Relaxed structures: TiNbW4N6

In TiNbW4N6, one N atom in 12 (site 1 of 4) was replaced by C, P or S. All runs used one cell of 24 atoms, in which the atoms and the lattice relaxed.

TiNbW4N6 (Pmm2), relaxed in HSE06:
{"group": "Pmm2", "cell": {"a": 2.867, "b": 8.474, "c": 4.961}, "sites": [["N", "1a", 0, 0, 0.6672], ["N", "1c", 0.5, 0, 0.1654], ["N", "2g", 0, 0.3272, 0.6697], ["N", "2h", 0.5, 0.3285, 0.1639], ["Nb", "1d", 0.5, 0.5, 0.5005], ["Ti", "1b", 0, 0.5, 0.9999], ["W", "2g", 0, 0.1685, 0.002], ["W", "2h", 0.5, 0.1665, 0.4978]]}

C substituting for N (site 1 of 4) in TiNbW4N6 (Pmm2), 1 in 12, relaxed in r2SCAN:
24
Lattice="-2.885 -0.0001 -4.9923 2.885 -0.0001 -4.9923 0 -8.5254 -0.0001" pbc="T T T"
W 0 -7.092 -9.976
Nb -1.443 -4.26 -7.487
Nb 1.443 -4.26 -7.485
N -0.005 -8.524 -6.658
N -0.004 -5.745 -6.643
N 0.007 -2.781 -6.639
W 0 -7.092 -4.984
Ti 0.002 -4.257 -4.994
Ti 2.883 -4.257 -4.994
W -2.875 -1.437 -4.981
W -0.01 -1.437 -4.981
N 1.443 -8.524 -4.157
N -1.443 -5.749 -4.172
N 1.443 -5.737 -4.172
C -1.443 -2.785 -4.171
N 1.443 -2.785 -4.181
N -1.443 -0.001 -4.164
W -1.443 -7.106 -2.504
W 1.443 -7.111 -2.505
W -1.443 -1.423 -2.515
W 1.443 -1.419 -2.505
N 0.005 -8.523 -1.666
N 0.004 -5.745 -1.65
N -0.007 -2.781 -1.647

C substituting for N (site 1 of 4) in TiNbW4N6 (Pmm2), 1 in 12, relaxed in PBEsol:
24
Lattice="-2.8702 0 -4.9665 2.8702 0 -4.9665 0 -8.4843 -0.0001" pbc="T T T"
W -0.001 -7.057 -9.927
Nb 1.435 -4.242 -7.447
N -0.006 -8.482 -6.625
N -0.004 -5.705 -6.608
N 0.006 -2.78 -6.605
W 0.001 -7.057 -4.96
Ti 0.003 -4.24 -4.967
Ti 2.868 -4.24 -4.967
W -2.864 -1.43 -4.958
W -0.006 -1.43 -4.958
N -1.435 -5.708 -4.151
N 1.435 -5.698 -4.151
C -1.435 -2.78 -4.15
N 1.435 -2.783 -4.16
N -1.435 -8.483 -4.142
N 1.435 -8.482 -4.133
W -1.435 -7.071 -2.488
W 1.435 -7.073 -2.49
Nb 1.435 -4.24 -2.483
W -1.435 -1.417 -2.498
W 1.435 -1.415 -2.49
N 0.006 -8.482 -1.658
N 0.004 -5.705 -1.641
N -0.006 -2.78 -1.638

C substituting for N (site 1 of 4) in TiNbW4N6 (Pmm2), 1 in 12, relaxed in HSE06:
24
Lattice="-2.872 -0.0003 -4.9697 2.872 -0.0003 -4.9697 0 -8.4715 -0.0005" pbc="T T T"
W 0 -7.045 -9.929
Nb -1.436 -4.234 -7.452
Nb 1.436 -4.235 -7.449
N -0.005 -8.47 -6.626
N -0.005 -5.706 -6.613
N 0.007 -2.767 -6.61
W 0 -7.045 -4.959
Ti 0.002 -4.231 -4.971
Ti 2.87 -4.231 -4.971
W -2.862 -1.429 -4.958
W -0.01 -1.429 -4.958
N -1.436 -5.708 -4.153
N 1.436 -5.696 -4.153
C -1.436 -2.772 -4.153
N 1.436 -2.771 -4.163
N 1.436 -8.469 -4.14
N -1.436 -0.003 -4.147
W -1.436 -7.06 -2.494
W 1.436 -7.066 -2.498
W -1.436 -1.414 -2.505
W 1.436 -1.411 -2.496
N 0.005 -8.47 -1.657
N 0.005 -5.705 -1.643
N -0.007 -2.767 -1.64

P substituting for N (site 1 of 4) in TiNbW4N6 (Pmm2), 1 in 12, relaxed in r2SCAN:
24
Lattice="-2.9177 0.0084 -5.0463 2.9177 0.0084 -5.0463 0 -8.6401 0.0145" pbc="T T T"
W -1.459 -7.168 -7.555
Nb -1.459 -4.304 -7.554
W 1.459 -7.199 -7.549
Nb 1.459 -4.361 -7.485
W 1.459 -1.372 -7.498
N -0.027 -8.599 -6.733
N -0.014 -5.83 -6.7
N 0.024 -2.789 -6.713
Ti 0.076 -4.388 -5.072
Ti 2.842 -4.388 -5.072
W 0.089 -1.378 -5.091
W 2.829 -1.378 -5.091
W 0.006 -7.192 -5.029
W 2.912 -7.192 -5.029
P -1.459 -2.896 -4.252
N -1.459 -8.574 -4.191
N -1.459 -5.879 -4.19
N 1.459 -5.824 -4.192
N 1.459 -2.793 -4.231
N 1.459 -8.589 -4.148
W 1.459 -1.426 -2.529
N 0.027 -8.607 -1.686
N 0.014 -5.839 -1.654
N -0.024 -2.797 -1.667

P substituting for N (site 1 of 4) in TiNbW4N6 (Pmm2), 1 in 12, relaxed in PBEsol:
24
Lattice="-2.9015 0.008 -5.0172 2.9015 0.008 -5.0172 0 -8.6022 0.0138" pbc="T T T"
W 1.451 -7.166 -7.506
W -1.451 -7.137 -7.512
Nb -1.451 -4.284 -7.511
W 1.451 -1.368 -7.456
Nb 1.451 -4.345 -7.439
N -0.027 -8.559 -6.695
N -0.014 -5.795 -6.662
N 0.024 -2.791 -6.673
W 0.087 -1.372 -5.062
W 2.815 -1.372 -5.062
W 0.005 -7.158 -5
W 2.897 -7.158 -5
Ti 0.078 -4.371 -5.043
Ti 2.824 -4.371 -5.043
N -1.451 -8.54 -4.167
N -1.451 -5.835 -4.167
N 1.451 -5.789 -4.168
P -1.451 -2.891 -4.23
N 1.451 -2.795 -4.206
N 1.451 -8.55 -4.126
W 1.451 -1.423 -2.514
N 0.027 -8.567 -1.678
N -0.024 -2.799 -1.656
N 0.014 -5.803 -1.644

P substituting for N (site 1 of 4) in TiNbW4N6 (Pmm2), 1 in 12, relaxed in HSE06:
24
Lattice="-2.904 0.0076 -5.0219 2.904 0.0076 -5.0219 0 -8.5855 0.0132" pbc="T T T"
W 1.452 -7.155 -7.509
W -1.452 -7.118 -7.519
Nb -1.452 -4.278 -7.519
Nb 1.452 -4.336 -7.451
W 1.452 -1.364 -7.457
N -0.03 -8.55 -6.703
N -0.014 -5.786 -6.669
N 0.027 -2.782 -6.679
W 0.093 -1.369 -5.07
W 2.811 -1.369 -5.07
W 0.01 -7.147 -5.007
W 2.894 -7.147 -5.007
Ti 0.073 -4.36 -5.047
Ti 2.831 -4.36 -5.047
N -1.452 -8.516 -4.173
N -1.452 -5.835 -4.171
N 1.452 -5.78 -4.173
P -1.452 -2.88 -4.233
N 1.452 -2.784 -4.213
N 1.452 -8.538 -4.124
W 1.452 -1.422 -2.516
N 0.03 -8.557 -1.681
N -0.027 -2.79 -1.657
N 0.014 -5.793 -1.647

S substituting for N (site 1 of 4) in TiNbW4N6 (Pmm2), 1 in 12, relaxed in r2SCAN:
24
Lattice="-2.9097 0.0081 -5.0336 2.9097 0.0081 -5.0336 0 -8.6542 0.014" pbc="T T T"
W 1.455 -7.211 -7.534
Nb 1.455 -4.37 -7.472
Nb -1.455 -4.319 -7.537
W 1.455 -1.372 -7.467
N -0.023 -8.603 -6.713
N -0.009 -5.836 -6.679
N 0.014 -2.806 -6.7
Ti 0.068 -4.391 -5.054
Ti 2.842 -4.391 -5.054
W 0.096 -1.381 -5.081
W 2.814 -1.381 -5.081
W 0.006 -7.202 -5.015
W 2.904 -7.202 -5.015
N -1.455 -8.599 -4.183
N -1.455 -5.872 -4.183
N 1.455 -5.829 -4.187
S -1.455 -2.92 -4.239
N 1.455 -2.815 -4.212
N 1.455 -8.59 -4.147
W 1.455 -7.184 -2.504
W 1.455 -1.426 -2.527
N 0.023 -8.611 -1.679
N -0.014 -2.814 -1.666
N 0.009 -5.844 -1.646

S substituting for N (site 1 of 4) in TiNbW4N6 (Pmm2), 1 in 12, relaxed in PBEsol:
24
Lattice="-2.8944 0.0078 -5.0062 2.8944 0.0078 -5.0062 0 -8.6099 0.0134" pbc="T T T"
W 1.447 -7.172 -7.493
W -1.447 -7.141 -7.496
Nb -1.447 -4.295 -7.496
Nb 1.447 -4.349 -7.431
W 1.447 -1.368 -7.432
N -0.022 -8.56 -6.678
N 0.014 -2.806 -6.661
N -0.01 -5.795 -6.644
W 0.089 -1.375 -5.051
W 2.805 -1.375 -5.051
W 0.004 -7.162 -4.988
W 2.89 -7.162 -4.988
Ti 0.069 -4.368 -5.027
Ti 2.825 -4.368 -5.027
N -1.447 -8.557 -4.161
N -1.447 -5.826 -4.161
N 1.447 -5.789 -4.164
S -1.447 -2.912 -4.218
N 1.447 -2.814 -4.19
N 1.447 -8.55 -4.126
W 1.447 -1.422 -2.511
N 0.022 -8.568 -1.672
N -0.014 -2.814 -1.655
N 0.01 -5.803 -1.638

S substituting for N (site 1 of 4) in TiNbW4N6 (Pmm2), 1 in 12, relaxed in r2SCAN+SOC:
24
Lattice="-2.91 0.0081 -5.0339 2.91 0.0081 -5.0339 0 -8.6511 0.0139" pbc="T T T"
W 1.455 -7.208 -7.535
Nb 1.455 -4.369 -7.474
Nb -1.455 -4.316 -7.538
W 1.455 -1.373 -7.469
N -0.021 -8.601 -6.713
N -0.009 -5.83 -6.68
N 0.014 -2.81 -6.699
Ti 0.069 -4.39 -5.055
Ti 2.841 -4.39 -5.055
W 0.096 -1.381 -5.079
W 2.814 -1.381 -5.079
W 0.005 -7.199 -5.015
W 2.905 -7.199 -5.015
N -1.455 -8.597 -4.183
N -1.455 -5.865 -4.184
N 1.455 -5.823 -4.187
S -1.455 -2.918 -4.24
N 1.455 -2.82 -4.214
N 1.455 -8.586 -4.148
W 1.455 -7.181 -2.505
W 1.455 -1.427 -2.528
N 0.021 -8.609 -1.679
N -0.014 -2.818 -1.665
N 0.009 -5.839 -1.646

S substituting for N (site 1 of 4) in TiNbW4N6 (Pmm2), 1 in 12, relaxed in HSE06:
24
Lattice="-2.8963 0.008 -5.0086 2.8963 0.008 -5.0086 0 -8.5999 0.0139" pbc="T T T"
W 1.448 -7.167 -7.495
Nb -1.448 -4.292 -7.5
Nb 1.448 -4.342 -7.437
W 1.448 -1.364 -7.428
N -0.025 -8.554 -6.681
N 0.014 -2.799 -6.664
N -0.009 -5.792 -6.647
W 0.101 -1.373 -5.054
W 2.796 -1.373 -5.054
W 0.009 -7.156 -4.99
W 2.887 -7.156 -4.99
Ti 0.066 -4.361 -5.029
Ti 2.831 -4.361 -5.029
N -1.448 -8.542 -4.165
N -1.448 -5.826 -4.164
N 1.448 -5.785 -4.167
S -1.448 -2.906 -4.22
N 1.448 -2.809 -4.193
N 1.448 -8.536 -4.122
W 1.448 -7.134 -2.494
W 1.448 -1.417 -2.517
N 0.025 -8.562 -1.672
N -0.014 -2.807 -1.656
N 0.009 -5.8 -1.638
